Orthorhombic LaAg2Au2In from first principles

LaAg2Au2In was modelled from LaCu4In (F-43m) by replacing Cu by Ag, then replacing 50% of the Ag by Au in an ordered pattern.

Method
The geometry is from r2SCAN (our DFT code, 500 eV cutoff) under symmetry constraints. Values from PBEsol (our DFT code) and the machine-learned potential MACE-MPA-0 follow a separate relaxation.

Computing times, on virtual CPUs of a shared Intel Xeon server
Method | k-points | One run
r2SCAN (our DFT code) | 6×6×6 | 3.8 min on 1 CPU
r2SCAN (VASP) | 6×6×6 | not given
PBEsol (our DFT code) | 6×6×6 | 2 min on 1 CPU
r2SCAN+D3(BJ) (VASP) | 6×6×6 | not given
TASK (VASP) | 6×6×6 | not given
PBE0-1/3 (VASP) | 3×3×3 | not given
HSE06 (our DFT code) | 3×3×3 | 1.8 min on 1 CPU
MACE-MPA-0 | n/a | under 1 s on 1 CPU
One run is the wall time to compute the 6-atom cell from scratch, at fixed geometry with those k-points, plus any analysis of its bands, orbitals and charges, which differs between methods. Semilocal runs correct the energies, forces and stresses of HSE06 (our DFT code) for a coarse k-mesh, and a single run's time leaves them out.

Structure
The crystal is orthorhombic (Imm2). Its primitive cell in JSON:
{"lattice_angstrom": [[-2.7911, -2.8458, 3.9965], [0.0, -5.6916, 0.0], [2.7911, -2.8458, 3.9965]], "species": ["Au", "Au", "Ag", "Ag", "In", "La"], "fractional": [[0.3728, 0.8775, 0.3728], [0.3728, 0.377, 0.3728], [0.3743, 0.3778, 0.87], [0.87, 0.3778, 0.3743], [0.7571, 0.7429, 0.7571], [0.003, 0.997, 0.003]]}

Properties
Formation energy (eV/atom): r2SCAN gives −0.441, PBEsol gives −0.418, MACE-MPA-0 gives −0.405
Volume per atom (Å³): r2SCAN gives 21.16, PBEsol gives 20.46, MACE-MPA-0 gives 21.57
Bulk modulus (GPa): PBEsol gives 104, MACE-MPA-0 gives 74
Shear modulus (GPa): PBEsol gives 33, MACE-MPA-0 gives 18
Debye temperature from elasticity (K): PBEsol gives 205, MACE-MPA-0 gives 156

It has no band gap in r2SCAN.

Stability
At 0 K, r2SCAN finds no imaginary vibration at the zone centre.